Relaxed structures: C2H10N2O5

Hydrostatic pressure was applied to C2H10N2O5. The atoms and the lattice relaxed at each pressure.

C2H10N2O5 (P21212), relaxed in HSE06+D3(BJ):
{"group": "P2_12_12", "cell": {"a": 7.932, "b": 10.257, "c": 3.742}, "sites": [["C", "4c", 0.0938, 0.0226, 0.0722], ["H", "4c", 0.018, 0.7674, 0.7394], ["H", "4c", 0.0601, 0.6456, 0.4397], ["H", "4c", 0.0976, 0.48, 0.0391], ["H", "4c", 0.1459, 0.7957, 0.394], ["H", "4c", 0.2085, 0.6963, 0.7307], ["N", "4c", 0.1076, 0.7254, 0.5746], ["O", "2b", 0, 0.5, 0.1904], ["O", "4c", 0.1214, 0.1403, 0.0075], ["O", "4c", 0.2032, 0.9387, 0.1393]]}

C2H10N2O5 (P21212), at 2 GPa, relaxed in r2SCAN+D3(BJ) (doubtful: two programs disagree under rVV10):
{"group": "P2_12_12", "cell": {"a": 7.862, "b": 10.311, "c": 3.453}, "sites": [["C", "4c", 0.095, 0.0208, 0.0701], ["H", "4c", 0.0096, 0.763, 0.7406], ["H", "4c", 0.0556, 0.6412, 0.4177], ["H", "4c", 0.0997, 0.4792, 0.0035], ["H", "4c", 0.1433, 0.7919, 0.3815], ["H", "4c", 0.2022, 0.6906, 0.7409], ["N", "4c", 0.1018, 0.7205, 0.569], ["O", "2b", 0, 0.5, 0.1656], ["O", "4c", 0.1273, 0.1371, 0.992], ["O", "4c", 0.2035, 0.9359, 0.1515]]}

C2H10N2O5 (P21212), at 2 GPa, relaxed in rVV10 (doubtful: two programs disagree under rVV10):
{"group": "P2_12_12", "cell": {"a": 7.934, "b": 10.377, "c": 3.501}, "sites": [["C", "4c", 0.0946, 0.0211, 0.0681], ["H", "4c", 0.0108, 0.7636, 0.7386], ["H", "4c", 0.0572, 0.6413, 0.4181], ["H", "4c", 0.0999, 0.4791, 0.0073], ["H", "4c", 0.1448, 0.7926, 0.3805], ["H", "4c", 0.2036, 0.6915, 0.7401], ["N", "4c", 0.1033, 0.7211, 0.568], ["O", "2b", 0, 0.5, 0.1697], ["O", "4c", 0.1267, 0.138, 0.9901], ["O", "4c", 0.2039, 0.9363, 0.1495]]}

C2H10N2O5 (P21212), at 2 GPa, relaxed in HSE06+D3(BJ):
{"group": "P2_12_12", "cell": {"a": 7.841, "b": 10.219, "c": 3.566}, "sites": [["C", "4c", 0.0948, 0.0218, 0.0706], ["H", "4c", 0.0127, 0.7649, 0.7385], ["H", "4c", 0.0582, 0.6422, 0.4265], ["H", "4c", 0.0992, 0.479, 0.021], ["H", "4c", 0.1452, 0.7937, 0.3854], ["H", "4c", 0.2057, 0.6933, 0.7366], ["N", "4c", 0.1047, 0.7225, 0.5704], ["O", "2b", 0, 0.5, 0.1783], ["O", "4c", 0.1248, 0.1391, 0.9978], ["O", "4c", 0.2041, 0.9372, 0.1461]]}

C2H10N2O5 (P21212), at 4 GPa, relaxed in r2SCAN+D3(BJ) (doubtful: two programs disagree under rVV10):
{"group": "P2_12_12", "cell": {"a": 7.761, "b": 10.344, "c": 3.311}, "sites": [["C", "4c", 0.0963, 0.0193, 0.0737], ["H", "4c", 0.0013, 0.761, 0.7432], ["H", "4c", 0.0502, 0.6392, 0.408], ["H", "4c", 0.1011, 0.4786, 0.9873], ["H", "4c", 0.1396, 0.7902, 0.3787], ["H", "4c", 0.1962, 0.6876, 0.7493], ["N", "4c", 0.0955, 0.7182, 0.5685], ["O", "2b", 0, 0.5, 0.1557], ["O", "4c", 0.1321, 0.134, 0.9855], ["O", "4c", 0.204, 0.9338, 0.1649]]}

C2H10N2O5 (P21212), at 4 GPa, relaxed in rVV10 (doubtful: two programs disagree under rVV10):
{"group": "P2_12_12", "cell": {"a": 7.846, "b": 10.405, "c": 3.355}, "sites": [["C", "4c", 0.0957, 0.0198, 0.0715], ["H", "4c", 0.0036, 0.7617, 0.7414], ["H", "4c", 0.0524, 0.6394, 0.4085], ["H", "4c", 0.1011, 0.4785, 0.9905], ["H", "4c", 0.1416, 0.7909, 0.377], ["H", "4c", 0.1984, 0.6886, 0.748], ["N", "4c", 0.0978, 0.7189, 0.5673], ["O", "2b", 0, 0.5, 0.1591], ["O", "4c", 0.1308, 0.1353, 0.9843], ["O", "4c", 0.2044, 0.9345, 0.1621]]}

C2H10N2O5 (P21212), at 4 GPa, relaxed in HSE06+D3(BJ):
{"group": "P2_12_12", "cell": {"a": 7.761, "b": 10.233, "c": 3.414}, "sites": [["C", "4c", 0.0958, 0.0205, 0.0718], ["H", "4c", 0.0062, 0.7629, 0.7405], ["H", "4c", 0.054, 0.64, 0.4166], ["H", "4c", 0.1005, 0.4784, 0.0047], ["H", "4c", 0.1424, 0.7919, 0.3803], ["H", "4c", 0.2011, 0.6905, 0.7438], ["N", "4c", 0.0998, 0.7201, 0.5689], ["O", "2b", 0, 0.5, 0.1678], ["O", "4c", 0.1287, 0.1368, 0.9915], ["O", "4c", 0.2044, 0.9353, 0.1549]]}

C2H10N2O5 (P21212), at 8 GPa, relaxed in r2SCAN+D3(BJ):
{"group": "P2_12_12", "cell": {"a": 7.58, "b": 10.368, "c": 3.132}, "sites": [["C", "4c", 0.0988, 0.017, 0.0823], ["H", "4c", 0.0129, 0.2417, 0.7486], ["H", "4c", 0.0406, 0.6364, 0.3963], ["H", "4c", 0.1034, 0.4775, 0.9662], ["H", "4c", 0.1321, 0.7883, 0.3767], ["H", "4c", 0.1862, 0.684, 0.7619], ["N", "4c", 0.0843, 0.7155, 0.5692], ["O", "2b", 0, 0.5, 0.1443], ["O", "4c", 0.1402, 0.1294, 0.9785], ["O", "4c", 0.2053, 0.9304, 0.1886]]}

C2H10N2O5 (P21212), at 8 GPa, relaxed in rVV10:
{"group": "P2_12_12", "cell": {"a": 7.672, "b": 10.438, "c": 3.166}, "sites": [["C", "4c", 0.0979, 0.0175, 0.0793], ["H", "4c", 0.0096, 0.2406, 0.7472], ["H", "4c", 0.0428, 0.6367, 0.3967], ["H", "4c", 0.1032, 0.4775, 0.9688], ["H", "4c", 0.1341, 0.7889, 0.3724], ["H", "4c", 0.1892, 0.6851, 0.7585], ["N", "4c", 0.0872, 0.7163, 0.567], ["O", "2b", 0, 0.5, 0.1474], ["O", "4c", 0.1386, 0.1306, 0.9774], ["O", "4c", 0.2053, 0.9311, 0.1835]]}

C2H10N2O5 (P21212), at 8 GPa, relaxed in HSE06+D3(BJ):
{"group": "P2_12_12", "cell": {"a": 7.608, "b": 10.268, "c": 3.199}, "sites": [["C", "4c", 0.0979, 0.0183, 0.0783], ["H", "4c", 0.0066, 0.2401, 0.7453], ["H", "4c", 0.0458, 0.6372, 0.4013], ["H", "4c", 0.1026, 0.4773, 0.9781], ["H", "4c", 0.1366, 0.7897, 0.377], ["H", "4c", 0.1918, 0.686, 0.7572], ["N", "4c", 0.0901, 0.7169, 0.5685], ["O", "2b", 0, 0.5, 0.1512], ["O", "4c", 0.1361, 0.1321, 0.9822], ["O", "4c", 0.2052, 0.932, 0.1768]]}
